Relaxed structures: ZrGeO4

In ZrGeO4, every Zr atom was replaced by Sn or Hf. Each began in the structure of ZrGeO4, and the atoms and the lattice relaxed within its symmetry.

SnGeO4 (I41/a), relaxed in PBE (GPAW):
{"group": "I4_1/a", "origin": 2, "cell": {"a": 4.864, "c": 10.946}, "sites": [["Ge", "4b", 0, 0.25, 0.625], ["O", "16f", 0.1878, 0.4848, 0.294], ["Sn", "4a", 0, 0.25, 0.125]]}
